Relaxed structures: RuB2

Shear strain was applied to RuB2 between [001] and [100]. The strain is the decrease of the right angle between them, in hundredths of a radian. Only the atoms relaxed in the strained cells.

RuB2 (Pmmn), relaxed in mBEEF (VASP):
{"group": "Pmmn", "origin": 2, "cell": {"a": 2.851, "b": 4.619, "c": 4.023}, "sites": [["B", "4e", 0.25, 0.0547, 0.6353], ["Ru", "2a", 0.25, 0.25, 0.1514]]}

RuB2 (Pmmn), relaxed in HISS (our DFT code):
{"group": "Pmmn", "origin": 2, "cell": {"a": 2.83, "b": 4.601, "c": 4.017}, "sites": [["B", "4e", 0.25, 0.0543, 0.6389], ["Ru", "2a", 0.25, 0.25, 0.1536]]}

RuB2 (Pmmn), +0.75% shear strain between [001] and [100], relaxed in r2SCAN (our DFT code):
{"group": "P2_1/m", "cell": {"a": 2.868, "b": 4.643, "c": 4.039, "beta": 90.43}, "sites": [["B", "4f", 0.2493, 0.0541, 0.3625], ["Ru", "2e", 0.2531, 0.25, 0.8466]]}

RuB2 (Pmmn), +0.75% shear strain between [001] and [100], relaxed in PBEsol (our DFT code):
{"group": "P2_1/m", "cell": {"a": 2.85, "b": 4.625, "c": 4.024, "beta": 90.43}, "sites": [["B", "4f", 0.2491, 0.0539, 0.3625], ["Ru", "2e", 0.2535, 0.25, 0.8486]]}

RuB2 (Pmmn), +0.75% shear strain between [001] and [100], relaxed in mBEEF (VASP):
{"group": "P2_1/m", "cell": {"a": 2.851, "b": 4.619, "c": 4.023, "beta": 90.43}, "sites": [["B", "4f", 0.2491, 0.0547, 0.3646], ["Ru", "2e", 0.254, 0.25, 0.8485]]}

RuB2 (Pmmn), +0.75% shear strain between [001] and [100], relaxed in HSE06 (our DFT code):
{"group": "P2_1/m", "cell": {"a": 2.844, "b": 4.621, "c": 4.024, "beta": 90.43}, "sites": [["B", "4f", 0.2493, 0.0538, 0.361], ["Ru", "2e", 0.253, 0.25, 0.8466]]}

RuB2 (Pmmn), +0.75% shear strain between [001] and [100], relaxed in HISS (our DFT code):
{"group": "P2_1/m", "cell": {"a": 2.83, "b": 4.602, "c": 4.017, "beta": 90.43}, "sites": [["B", "4f", 0.2494, 0.0543, 0.3611], ["Ru", "2e", 0.2525, 0.25, 0.8463]]}

RuB2 (Pmmn), +0.75% shear strain between [001] and [100], relaxed in LDA (SIESTA):
{"group": "P2_1/m", "cell": {"a": 2.841, "b": 4.613, "c": 4.011, "beta": 90.43}, "sites": [["B", "4f", 0.2491, 0.0536, 0.3617], ["Ru", "2e", 0.2534, 0.25, 0.8489]]}

RuB2 (Pmmn), +1.5% shear strain between [001] and [100], relaxed in r2SCAN (our DFT code):
{"group": "P2_1/m", "cell": {"a": 2.868, "b": 4.643, "c": 4.039, "beta": 90.86}, "sites": [["B", "4f", 0.2485, 0.0541, 0.3625], ["Ru", "2e", 0.2563, 0.25, 0.8466]]}

RuB2 (Pmmn), +1.5% shear strain between [001] and [100], relaxed in PBEsol (our DFT code):
{"group": "P2_1/m", "cell": {"a": 2.85, "b": 4.625, "c": 4.024, "beta": 90.86}, "sites": [["B", "4f", 0.2483, 0.0539, 0.3625], ["Ru", "2e", 0.257, 0.25, 0.8486]]}

RuB2 (Pmmn), +1.5% shear strain between [001] and [100], relaxed in mBEEF (VASP):
{"group": "P2_1/m", "cell": {"a": 2.851, "b": 4.619, "c": 4.023, "beta": 90.86}, "sites": [["B", "4f", 0.2482, 0.0547, 0.3646], ["Ru", "2e", 0.2575, 0.25, 0.8485]]}

RuB2 (Pmmn), +1.5% shear strain between [001] and [100], relaxed in HSE06 (our DFT code):
{"group": "P2_1/m", "cell": {"a": 2.844, "b": 4.621, "c": 4.024, "beta": 90.86}, "sites": [["B", "4f", 0.2486, 0.0538, 0.361], ["Ru", "2e", 0.256, 0.25, 0.8465]]}

RuB2 (Pmmn), +1.5% shear strain between [001] and [100], relaxed in HISS (our DFT code):
{"group": "P2_1/m", "cell": {"a": 2.83, "b": 4.602, "c": 4.017, "beta": 90.86}, "sites": [["B", "4f", 0.2487, 0.0543, 0.361], ["Ru", "2e", 0.2553, 0.25, 0.8463]]}

RuB2 (Pmmn), +1.5% shear strain between [001] and [100], relaxed in LDA (SIESTA):
{"group": "P2_1/m", "cell": {"a": 2.841, "b": 4.613, "c": 4.011, "beta": 90.86}, "sites": [["B", "4f", 0.2482, 0.0536, 0.3617], ["Ru", "2e", 0.2569, 0.25, 0.8489]]}

RuB2 (Pmmn), +2.25% shear strain between [001] and [100], relaxed in r2SCAN (our DFT code):
{"group": "P2_1/m", "cell": {"a": 2.868, "b": 4.643, "c": 4.039, "beta": 91.29}, "sites": [["B", "4f", 0.2478, 0.0541, 0.3624], ["Ru", "2e", 0.2594, 0.25, 0.8466]]}

RuB2 (Pmmn), +2.25% shear strain between [001] and [100], relaxed in PBEsol (our DFT code):
{"group": "P2_1/m", "cell": {"a": 2.85, "b": 4.625, "c": 4.024, "beta": 91.29}, "sites": [["B", "4f", 0.2474, 0.0539, 0.3624], ["Ru", "2e", 0.2603, 0.25, 0.8486]]}

RuB2 (Pmmn), +2.25% shear strain between [001] and [100], relaxed in mBEEF (VASP):
{"group": "P2_1/m", "cell": {"a": 2.851, "b": 4.619, "c": 4.023, "beta": 91.29}, "sites": [["B", "4f", 0.2475, 0.0547, 0.3645], ["Ru", "2e", 0.2605, 0.25, 0.8485]]}

RuB2 (Pmmn), +2.25% shear strain between [001] and [100], relaxed in HSE06 (our DFT code):
{"group": "P2_1/m", "cell": {"a": 2.844, "b": 4.621, "c": 4.025, "beta": 91.29}, "sites": [["B", "4f", 0.2478, 0.0538, 0.3609], ["Ru", "2e", 0.2591, 0.25, 0.8465]]}

RuB2 (Pmmn), +2.25% shear strain between [001] and [100], relaxed in HISS (our DFT code):
{"group": "P2_1/m", "cell": {"a": 2.83, "b": 4.602, "c": 4.017, "beta": 91.29}, "sites": [["B", "4f", 0.2481, 0.0543, 0.3609], ["Ru", "2e", 0.2577, 0.25, 0.8463]]}

RuB2 (Pmmn), +2.25% shear strain between [001] and [100], relaxed in LDA (SIESTA):
{"group": "P2_1/m", "cell": {"a": 2.841, "b": 4.613, "c": 4.011, "beta": 91.29}, "sites": [["B", "4f", 0.2472, 0.0536, 0.3616], ["Ru", "2e", 0.2607, 0.25, 0.8489]]}
